Computed properties of CaHfPd7Hg3 (Pm)

CaHfPd7Hg3 was modelled from CaHfCu7Hg3 (Pm; itself made from Ce2Cu7Zn3 by substitution) by replacing Cu by Pd.

We optimised the atoms and lattice with plane-wave PBEsol in VASP, keeping the symmetry. For comparison we relaxed it with the machine-learned potential MACE-MPA-0.

Computing times, on virtual CPUs of a shared server
Method | k-points | One run
PBEsol (VASP) | 6×7×3 | 4.3 min on 2 CPUs
MACE-MPA-0 | n/a | under 1 s on 1 CPU
One run is the wall time to compute the 12-atom cell from scratch, at fixed geometry with those k-points, plus any analysis of its bands, orbitals and charges, which differs between methods.

The density of states is a broadened average over interpolated bands, and can be 20% or more from the value at the Fermi level itself.

Property | PBEsol | MACE-MPA-0
Formation energy (eV/atom) | −0.383 | −0.373
Volume per atom (Å³) | 18.37 | 19.55
Bulk modulus (GPa) | n/a | 64
Density of states within 0.4 eV of E_F (states/eV per atom) | 0.38 | n/a

It has no band gap in PBEsol.

At 0 K, MACE-MPA-0 finds a vibration that is very soft or unstable.

The crystal is monoclinic (Pm). Its primitive cell in extended XYZ format, in Å:
12
Lattice="5.2833 0 -0.2556 0 4.4028 0 -0.5469 0 9.5047" pbc="T T T"
Ca 1.17 0 2.472
Pd 2.885 2.201 5.005
Pd 1.8 2.201 0.456
Pd 0.155 2.201 4.758
Pd 3.476 0 0.467
Pd 1.465 0 5.585
Pd 0.286 0 8.715
Pd 3.944 0 3.704
Hf 4.14 0 6.237
Hg 3.859 2.201 2.169
Hg 1.314 2.201 7.261
Hg 3.924 2.201 8.664